Relaxed structures: PtGeO3

The amount of Ga in PtGeO3 was varied, by putting it in place of one Ge atom in cells of 30 and 20 atoms. In each cell the atoms and the lattice relaxed.

PtGeO3 (Cc), relaxed in MS2 (GPAW):
{"group": "Cc", "cell": {"a": 4.445, "b": 11.711, "c": 5.004, "beta": 115.29}, "sites": [["Ge", "4a", 0.0231, 0.4384, 0.2781], ["O", "4a", 0.1958, 0.4219, 0.9952], ["O", "4a", 0.239, 0.0466, 0.982], ["O", "4a", 0.2413, 0.3061, 0.4988], ["Pt", "4a", 0.2328, 0.1683, 0.2459]]}

PtGeO3 (Cc), relaxed in AM05 (SIESTA):
{"group": "Cc", "cell": {"a": 4.247, "b": 11.839, "c": 5.142, "beta": 114.29}, "sites": [["Ge", "4a", 0.4953, 0.3107, 0.2841], ["O", "4a", 0.0098, 0.0504, 0.9914], ["O", "4a", 0.0102, 0.295, 0.4909], ["O", "4a", 0.0407, 0.3349, 0.9915], ["Pt", "4a", 0.2619, 0.418, 0.7422]]}

Ga substituting for Ge in PtGeO3 (Cc), 16.7% Ga, relaxed in PBEsol (VASP):
30
Lattice="0.0425 -5.9242 4.6955 0.0027 5.9193 4.6896 -6.2999 0.0207 4.6685" pbc="T T T"
O -0.053 -0.485 2.36
Pt -0.583 -1.968 3.495
Ge -3.577 0.655 3.715
O -1.046 -3.614 4.578
O -3.341 -1.039 4.593
O -5.24 0.556 4.627
O -3.174 2.33 4.634
O -1.098 0.54 4.663
Pt -1.627 1.996 5.84
Ge -0.459 -0.728 6.001
Ge -2.512 5.254 6.023
Ga -4.552 -0.686 6.087
O -0.034 -2.346 6.934
O -2.293 -4.892 7.009
O -4.214 -2.396 7.001
O -2.157 -0.545 6.991
O -0.175 0.929 7
O -4.422 1.107 7.031
O -2.113 3.609 6.955
Pt -4.794 3.941 8.111
Pt -2.669 -2.014 8.185
Ge -1.469 0.694 8.35
Ge -5.678 0.744 8.352
O -1.201 -0.963 9.341
O -5.432 -0.935 9.346
O -3.144 0.542 9.332
O -5.3 2.38 9.297
Pt -5.799 -3.917 10.472
Pt -3.737 1.991 10.509
O -4.17 -0.529 11.655

Ga substituting for Ge in PtGeO3 (Cc), 16.7% Ga, relaxed in MS2 (GPAW):
30
Lattice="0.0689 -5.8862 4.6411 0.0179 5.8713 4.6224 -6.4462 0.0209 4.5808" pbc="T T T"
O -0.007 -0.479 2.323
Pt -0.581 -1.945 3.453
Ge -3.669 0.651 3.626
O -1.054 -3.609 4.533
O -3.401 -1.019 4.501
O -5.329 0.558 4.522
O -1.078 0.541 4.58
O -3.217 2.27 4.582
Pt -1.635 1.978 5.764
Ge -0.477 -0.742 5.91
Ga -4.638 -0.676 5.997
O -2.318 -4.912 6.903
O -4.273 -2.381 6.946
O -0.005 -2.321 6.869
O -2.185 -0.559 6.865
O -0.158 0.87 6.921
O -4.528 1.123 6.926
O -2.135 3.611 6.867
Pt -4.891 3.912 7.984
Pt -2.69 -2.016 8.083
Ge -5.8 0.74 8.232
Ge -1.516 0.696 8.21
O -5.542 -0.914 9.214
O -1.195 -0.912 9.222
O -3.193 0.536 9.157
O -5.393 2.346 9.196
Pt -5.912 -3.902 10.313
Pt -3.785 1.965 10.366
Ge -2.538 -0.695 10.532
O -4.226 -0.542 11.453

Ga substituting for Ge in PtGeO3 (Cc), 25% Ga, relaxed in PBEsol (VASP):
20
Lattice="-2.0741 -0.0272 -4.9103 -1.991 6.0773 0.0011 5.8337 -0.0537 -4.7495" pbc="T T T"
O 1.469 5.332 -7.431
O 1.672 1.148 -7.232
Pt 1.175 3.902 -6.121
Ge 0.457 0.698 -5.908
Ge 4.761 0.657 -5.551
O -1.337 0.604 -4.996
O 2.631 4.818 -4.97
O 0.843 2.313 -4.91
O 4.816 2.493 -4.87
O -1.337 5.167 -4.921
O 3.073 0.511 -4.678
Pt -1.684 2.071 -3.708
Pt 2.342 1.978 -3.61
Ga -2.571 5.275 -3.457
Ge 1.773 5.337 -3.296
O -0.432 0.941 -2.476
O 1.762 3.517 -2.474
O -2.043 3.631 -2.54
O 0 5.558 -2.426
Pt -0.567 4.084 -1.293

Ga substituting for Ge in PtGeO3 (Cc), 25% Ga, relaxed in MS2 (GPAW):
20
Lattice="-2.0744 -0.0192 -4.8853 -2.0104 6.0599 -0.0008 5.8935 -0.0511 -4.75" pbc="T T T"
O 1.487 5.357 -7.387
O 1.709 1.137 -7.202
Pt 1.2 3.904 -6.104
Ge 0.467 0.698 -5.895
Ge 4.814 0.641 -5.537
O -1.317 0.59 -4.976
O 0.852 2.294 -4.902
O 4.867 2.466 -4.884
O 2.674 4.82 -4.941
O -1.302 5.163 -4.922
O 3.118 0.507 -4.666
Pt -1.688 2.066 -3.693
Pt 2.371 1.975 -3.603
Ga -2.607 5.273 -3.477
Ge 1.792 5.35 -3.278
O -0.418 0.944 -2.455
O 1.78 3.536 -2.483
O -2.073 3.625 -2.526
O 0.006 5.544 -2.438
Pt -0.562 4.065 -1.308

Ga substituting for Ge in PtGeO3 (Cc), 25% Ga, relaxed in AM05 (SIESTA):
20
Lattice="-1.9588 0.0081 -4.8858 -1.9868 6.0591 0.0024 5.9152 -0.0237 -4.8969" pbc="T T T"
O 1.836 1.172 -7.282
O 1.764 5.454 -7.309
Pt 1.363 3.943 -6.13
Ge 0.558 0.711 -5.941
Ge 4.714 0.645 -5.847
O 4.84 2.492 -5.073
O -1.213 0.583 -4.993
O 0.916 2.377 -4.959
O -1.19 5.095 -4.985
O 2.783 4.836 -4.95
O 3.043 0.519 -4.777
Pt -1.61 2.065 -3.762
Pt 2.415 2.014 -3.685
Ga -2.384 5.333 -3.476
Ge 1.817 5.395 -3.361
O -2.036 3.599 -2.587
O -0.271 1.076 -2.539
O 1.857 3.556 -2.532
O -0.034 5.532 -2.491
Pt -0.563 4.043 -1.345
